Relaxed structures: CsNO3

In CsNO3, a fraction x of the N atoms was replaced by As. Every composition used one cell of 10 atoms with 2 of these sites, and the atoms and the lattice relaxed.

Cs2AsNO6 (Pmm2), unstable to distortion according to a learned potential, relaxed in PBEsol (doubtful: two programs disagree under PBEsol):
{"group": "Pmm2", "cell": {"a": 5.674, "b": 6.138, "c": 5.409}, "sites": [["As", "1b", 0, 0.5, 0.485], ["Cs", "1a", 0, 0, 0.0935], ["Cs", "1d", 0.5, 0.5, 0.9204], ["N", "1c", 0.5, 0, 0.5135], ["O", "1b", 0, 0.5, 0.1796], ["O", "1c", 0.5, 0, 0.7452], ["O", "2g", 0, 0.2681, 0.6354], ["O", "2h", 0.5, 0.1776, 0.396]]}

CsAsO3 (Pmmn), unstable to distortion according to a learned potential, relaxed in PBEsol:
{"group": "Pmmn", "origin": 2, "cell": {"a": 5.453, "b": 6.073, "c": 5.81}, "sites": [["As", "2b", 0.25, 0.75, 0.5241], ["Cs", "2a", 0.25, 0.25, 0.9371], ["O", "2b", 0.25, 0.75, 0.8078], ["O", "4e", 0.25, 0.5171, 0.3786]]}
